Relaxed structures: PbTe

Films of PbTe with (110) faces were cut to different thicknesses. Each has the bulk's composition, and bare surfaces. The in-plane lattice was held at the bulk's, and all atoms relaxed.

The (110) surface of PbTe (Fm-3m), 4.5 Å film, relaxed in LDA:
4
Lattice="6.3803 0 0 0 4.5116 0 0 0 15.2566" pbc="T T F"
Te 0.067 2.256 6.454
Pb 3.257 2.256 6.852
Pb 0.067 0 8.405
Te 3.257 0 8.803

The (110) surface of PbTe (Fm-3m), 9.0 Å film, relaxed in LDA:
8
Lattice="6.3803 0 0 0 4.5116 0 0 0 19.7698" pbc="T T F"
Te 0.067 2.256 6.386
Pb 3.257 2.256 6.814
Pb 0.067 0 8.39
Te 3.257 0 8.8
Te 0.067 2.256 10.97
Pb 3.257 2.256 11.38
Pb 0.067 0 12.956
Te 3.257 0 13.384

The (110) surface of PbTe (Fm-3m), 13.5 Å film, relaxed in LDA:
12
Lattice="6.3803 0 0 0 4.5116 0 0 0 24.283" pbc="T T F"
Te 0.067 2.256 6.388
Pb 3.257 2.256 6.785
Pb 0.067 0 8.417
Te 3.257 0 8.787
Te 0.067 2.256 10.93
Pb 3.257 2.256 11.283
Pb 0.067 0 13
Te 3.257 0 13.353
Te 0.067 2.256 15.496
Pb 3.257 2.256 15.866
Pb 0.067 0 17.498
Te 3.257 0 17.895

The (110) surface of PbTe (Fm-3m), 18.1 Å film, relaxed in LDA:
16
Lattice="6.3803 0 0 0 4.5116 0 0 0 28.7962" pbc="T T F"
Te 0.067 2.256 6.397
Pb 3.257 2.256 6.771
Pb 0.067 0 8.438
Te 3.257 0 8.778
Te 0.067 2.256 10.937
Pb 3.257 2.256 11.235
Pb 0.067 0 13.049
Te 3.257 0 13.338
Te 0.067 2.256 15.458
Pb 3.257 2.256 15.747
Pb 0.067 0 17.561
Te 3.257 0 17.859
Te 0.067 2.256 20.019
Pb 3.257 2.256 20.358
Pb 0.067 0 22.025
Te 3.257 0 22.399
